Relaxed structures: Ru4FeIr4

Films of Ru4FeIr4 with (101) faces were cut to different thicknesses. Each has the bulk's composition, and bare surfaces. Indices refer to the conventional cell of the ordered crystal (I4/mmm). The in-plane lattice was held at the bulk's, and all atoms relaxed.

The (101) surface of Ru4FeIr4 (I4/mmm), 3.4 Å film, spin-polarized, relaxed in PBEsol:
9
Lattice="5.9668 0 0 -0.5928 5.9373 0 0 0 15.2896" pbc="T T F"
Ru 2.475 3.161 6.587
Ir 0.67 1.122 6.678
Ir 4.325 5.159 6.678
Ru 3.04 0.976 7.645
Ru 4.705 2.816 7.645
Fe 0.593 4.864 7.645
Ir 1.108 2.67 8.612
Ir 2.828 4.569 8.612
Ru 5.27 0.63 8.703

The (101) surface of Ru4FeIr4 (I4/mmm), 3.4 Å film, spin-polarized, relaxed in r2SCAN (doubtful):
9
Lattice="6.0105 -0.0006 0 -0.5977 5.9807 0 0 0 15.2896" pbc="T T F"
Ru 2.507 3.17 6.616
Ir 0.699 1.119 6.68
Ir 4.369 5.174 6.68
Ru 3.06 0.981 7.645
Ru 4.741 2.837 7.645
Fe 0.597 4.9 7.645
Ir 1.092 2.7 8.61
Ir 2.835 4.625 8.61
Ru 5.294 0.648 8.673

The (101) surface of Ru4FeIr4 (I4/mmm), 6.8 Å film, spin-polarized, relaxed in PBEsol:
18
Lattice="5.9668 0 0 -0.5928 5.9373 0 0 0 18.6942" pbc="T T F"
Ru 2.403 3.226 6.633
Ir 0.626 1.137 6.669
Ir 4.305 5.202 6.669
Ru 2.987 0.936 7.611
Ru 4.74 2.873 7.611
Fe 0.633 4.828 7.654
Ru 5.317 0.588 8.847
Ir 1.167 2.556 8.764
Ir 2.946 4.523 8.764
Ru 3.614 2.13 9.847
Ir 1.797 0.162 9.93
Ir 5.392 4.133 9.93
Fe 1.738 3.828 11.041
Ru -0.023 1.783 11.083
Ru 3.598 5.783 11.083
Ir 2.338 1.581 12.025
Ir 4.033 3.454 12.025
Ru -0.032 5.43 12.061

The (101) surface of Ru4FeIr4 (I4/mmm), 6.8 Å film, spin-polarized, relaxed in r2SCAN (doubtful):
18
Lattice="6.0105 -0.0006 0 -0.5977 5.9807 0 0 0 18.6942" pbc="T T F"
Ir 0.624 1.14 6.644
Ru 2.443 3.228 6.6
Ir 4.341 5.246 6.644
Ru 3.012 0.961 7.626
Ru 4.756 2.888 7.626
Fe 0.655 4.847 7.608
Ir 1.181 2.562 8.743
Ir 2.981 4.55 8.743
Ru 5.347 0.6 8.832
Ru 3.649 2.137 9.862
Ir 1.804 0.176 9.952
Ir 5.417 4.167 9.952
Ru -0.027 1.777 11.068
Fe 1.732 3.872 11.087
Ru 3.642 5.83 11.068
Ir 2.362 1.598 12.05
Ir 4.057 3.471 12.05
Ru -0.056 5.49 12.094

The (101) surface of Ru4FeIr4 (I4/mmm), 10.2 Å film, spin-polarized, relaxed in PBEsol:
27
Lattice="5.9668 0 0 -0.5928 5.9373 0 0 0 22.0987" pbc="T T F"
Ru 2.411 3.219 6.625
Ir 0.619 1.165 6.651
Ir 4.276 5.206 6.651
Ru 2.978 0.931 7.597
Ru 4.743 2.881 7.597
Fe 0.614 4.845 7.667
Ru 5.337 0.57 8.799
Ir 1.176 2.559 8.772
Ir 2.945 4.513 8.772
Ir 1.787 0.182 9.929
Ru 3.601 2.142 9.893
Ir 5.371 4.141 9.929
Ru -0.033 1.79 11.049
Fe 1.778 3.791 11.049
Ru 3.59 5.792 11.049
Ir 2.362 1.463 12.17
Ir 4.153 3.442 12.17
Ru -0.044 5.441 12.205
Ru 4.779 1.075 13.299
Ir 0.612 3.069 13.327
Ir 2.381 5.023 13.327
Fe 2.943 2.737 14.432
Ru 1.171 0.714 14.501
Ru 4.78 4.701 14.501
Ir 3.531 0.48 15.447
Ir 5.247 2.377 15.447
Ru 1.146 4.363 15.474

The (101) surface of Ru4FeIr4 (I4/mmm), 10.2 Å film, spin-polarized, relaxed in r2SCAN (doubtful):
27
Lattice="6.0105 -0.0006 0 -0.5977 5.9807 0 0 0 22.0987" pbc="T T F"
Ir 0.621 1.169 6.617
Ru 2.455 3.217 6.577
Ir 4.312 5.246 6.617
Ru 3.004 0.951 7.598
Ru 4.765 2.896 7.598
Fe 0.639 4.861 7.596
Ir 1.188 2.561 8.727
Ir 2.982 4.543 8.727
Ru 5.368 0.581 8.783
Ir 1.803 0.196 9.93
Ru 3.641 2.144 9.884
Ir 5.397 4.166 9.93
Ru -0.046 1.789 11.049
Fe 1.791 3.819 11.049
Ru 3.628 5.848 11.049
Ir 2.376 1.461 12.169
Ir 4.195 3.47 12.169
Ru -0.059 5.494 12.215
Ru 4.823 1.075 13.316
Ir 0.6 3.094 13.371
Ir 2.394 5.076 13.371
Ru 1.175 0.705 14.501
Fe 2.943 2.776 14.503
Ru 4.828 4.741 14.501
Ir 3.558 0.488 15.482
Ir 5.281 2.391 15.482
Ru 1.127 4.42 15.522

The (101) surface of Ru4FeIr4 (I4/mmm), 13.6 Å film, spin-polarized, relaxed in PBEsol:
36
Lattice="5.9668 0 0 -0.5928 5.9373 0 0 0 25.5032" pbc="T T F"
Ru 2.405 3.224 6.627
Ir 0.619 1.16 6.653
Ir 4.281 5.206 6.653
Ru 2.984 0.935 7.606
Ru 4.74 2.875 7.606
Fe 0.618 4.842 7.667
Ru 5.334 0.573 8.811
Ir 1.183 2.552 8.782
Ir 2.952 4.507 8.782
Ir 1.795 0.181 9.927
Ru 3.603 2.139 9.886
Ir 5.372 4.133 9.927
Ru -0.024 1.789 11.045
Ru 3.592 5.783 11.045
Fe 1.772 3.797 11.059
Ir 2.375 1.47 12.179
Ir 4.148 3.428 12.179
Ru -0.023 5.422 12.171
Ru 4.766 1.087 13.332
Ir 0.595 3.081 13.324
Ir 2.367 5.04 13.324
Fe 2.97 2.713 14.444
Ru 1.151 0.726 14.458
Ru 4.766 4.72 14.458
Ir 3.54 0.391 15.576
Ir 5.337 2.376 15.576
Ru 1.139 4.37 15.617
Ir 1.791 2.002 16.721
Ir 3.56 3.957 16.721
Ru -0.592 5.937 16.692
Fe 4.125 1.667 17.836
Ru 0.002 3.634 17.897
Ru 1.758 5.574 17.897
Ir 0.461 1.303 18.85
Ir 4.123 5.349 18.85
Ru 2.337 3.285 18.876

The (101) surface of Ru4FeIr4 (I4/mmm), 13.6 Å film, spin-polarized, relaxed in r2SCAN (doubtful):
36
Lattice="6.0105 -0.0006 0 -0.5977 5.9807 0 0 0 25.5032" pbc="T T F"
Ir 0.62 1.166 6.604
Ru 2.44 3.231 6.565
Ir 4.314 5.248 6.604
Ru 3.007 0.96 7.588
Ru 4.756 2.893 7.588
Fe 0.636 4.864 7.587
Ir 1.193 2.555 8.727
Ir 2.989 4.539 8.727
Ru 5.363 0.586 8.775
Ir 1.808 0.199 9.913
Ru 3.642 2.143 9.857
Ir 5.394 4.162 9.913
Ru -0.036 1.791 11.024
Fe 1.78 3.828 11.045
Ru 3.627 5.838 11.024
Ir 2.393 1.465 12.169
Ir 4.193 3.453 12.169
Ru -0.04 5.476 12.172
Ru 4.816 1.08 13.331
Ir 0.584 3.103 13.334
Ir 2.383 5.091 13.334
Ru 1.149 0.718 14.48
Fe 2.996 2.728 14.459
Ru 4.812 4.765 14.48
Ir 3.566 0.376 15.59
Ir 5.393 2.394 15.59
Ru 1.134 4.413 15.646
Ru -0.586 5.97 16.728
Ir 1.788 2.017 16.776
Ir 3.583 4.001 16.776
Fe 4.14 1.692 17.917
Ru 0.02 3.663 17.915
Ru 1.77 5.596 17.915
Ir 0.462 1.309 18.899
Ru 2.336 3.325 18.938
Ir 4.157 5.39 18.899
